Relaxed structures: Pd4Ni2Si3

In Pd4Ni2Si3, every Ni atom was replaced by Co or Pt. Each began in the structure of Pd4Ni2Si3, and the atoms and the lattice relaxed within its symmetry.

Pd4Pt2Si3 (Amm2), held on the lattice of Pd4Ni2Si3, relaxed in PBEsol:
{"group": "Amm2", "cell": {"a": 3.458, "b": 10.613, "c": 6.305}, "sites": [["Pd", "2a", 0, 0, 0.7375], ["Pd", "2b", 0.5, 0, 0.401], ["Pd", "4e", 0.5, 0.1961, 0.7998], ["Pt", "4d", 0, 0.133, 0.1321], ["Si", "2b", 0.5, 0, 0.001], ["Si", "4d", 0, 0.1647, 0.4984]]}
